Relaxed structures: CuAlF2Cl2

In CuAlF2Cl2, every Al atom was replaced by Sc, Ga or In. Each began in the structure of CuAlF2Cl2, and the atoms and the lattice relaxed within its symmetry.

CuInF2Cl2 (P4mm), unstable to distortion according to a learned potential, relaxed in PBE+D3(BJ) (GPAW) (doubtful):
{"group": "P4mm", "cell": {"a": 3.621, "c": 7.757}, "sites": [["Cl", "1a", 0, 0, 0.3079], ["Cl", "1b", 0.5, 0.5, 0.6322], ["Cu", "1b", 0.5, 0.5, 0.3204], ["F", "2c", 0, 0.5, 0.9575], ["In", "1a", 0, 0, 0.8246]]}

CuGaF2Cl2 (P4mm), held on the lattice of CuAlF2Cl2, relaxed in PBE+D3(BJ) (GPAW) (doubtful):
{"group": "P4mm", "cell": {"a": 3.566, "c": 8.026}, "sites": [["Cl", "1a", 0, 0, 0.2545], ["Cl", "1b", 0.5, 0.5, 0.6068], ["Cu", "1b", 0.5, 0.5, 0.3459], ["F", "2c", 0, 0.5, 0.9079], ["Ga", "1a", 0, 0, 0.977]]}
